Relaxed structures: Cd3S2Te

One point defect at a time was put into strained Cd3S2Te: Cd vacancy (next to 1 S and 3 Te); Te vacancy; O interstitial. The perfect cell has 24 atoms. Its lattice was held, and the atoms relaxed.

A neutral Cd vacancy (next to 1 S and 3 Te) in Cd3S2Te (P3m1), under -3% of biaxial strain in the (0001) plane (on the ordered crystal's own axes), 24-atom cell, spin-polarized, relaxed in LDA (VASP):
{"group": "P3m1", "cell": {"a": 8.2, "c": 10.707}, "sites": [["Cd", "1a", 0, 0, 0.9717], ["Cd", "1c", "2/3", "1/3", 0.674], ["Cd", "3d", 0.0017, 0.5008, 0.9898], ["Cd", "3d", 0.1757, 0.3514, 0.6642], ["Cd", "3d", 0.3473, 0.1736, 0.3599], ["S", "1b", "1/3", "2/3", 0.5674], ["S", "1c", "2/3", "1/3", 0.9114], ["S", "3d", 0.1683, 0.3366, 0.9015], ["S", "3d", 0.3331, 0.1666, 0.592], ["Te", "1a", 0, 0, 0.2386], ["Te", "3d", 0.0554, 0.5277, 0.2509]]}

A neutral Te vacancy in Cd3S2Te (P3m1), under -3% of biaxial strain in the (0001) plane (on the ordered crystal's own axes), 24-atom cell, relaxed in LDA (VASP):
{"group": "P3m1", "cell": {"a": 8.2, "c": 10.707}, "sites": [["Cd", "1a", 0, 0, 0.9317], ["Cd", "1b", "1/3", "2/3", 0.3516], ["Cd", "1c", "2/3", "1/3", 0.6578], ["Cd", "3d", 0.1681, 0.3362, 0.6713], ["Cd", "3d", 0.2431, 0.1215, 0.3525], ["Cd", "3d", 0.5049, 0.0098, 0.998], ["S", "1b", "1/3", "2/3", 0.5892], ["S", "1c", "2/3", "1/3", 0.899], ["S", "3d", 0.1714, 0.3429, 0.9095], ["S", "3d", 0.3273, 0.1637, 0.5887], ["Te", "3d", 0.5106, 0.0211, 0.2571]]}

A neutral O interstitial in Cd3S2Te (P3m1), under -3% of biaxial strain in the (0001) plane (on the ordered crystal's own axes), 24-atom cell, relaxed in LDA (VASP):
{"group": "P3m1", "cell": {"a": 8.2, "c": 10.707}, "sites": [["Cd", "1a", 0, 0, 0.3676], ["Cd", "1b", "1/3", "2/3", 0.6995], ["Cd", "1c", "2/3", "1/3", 0.9842], ["Cd", "3d", 0.0043, 0.5021, 0.3678], ["Cd", "3d", 0.1477, 0.2955, 0.9783], ["Cd", "3d", 0.3394, 0.1697, 0.663], ["O", "1a", 0, 0, 0.0806], ["S", "1a", 0, 0, 0.5965], ["S", "1b", "1/3", "2/3", 0.9284], ["S", "3d", 0.0105, 0.5052, 0.595], ["S", "3d", 0.349, 0.1745, 0.8921], ["Te", "1c", "2/3", "1/3", 0.2444], ["Te", "3d", 0.1671, 0.3343, 0.2392]]}
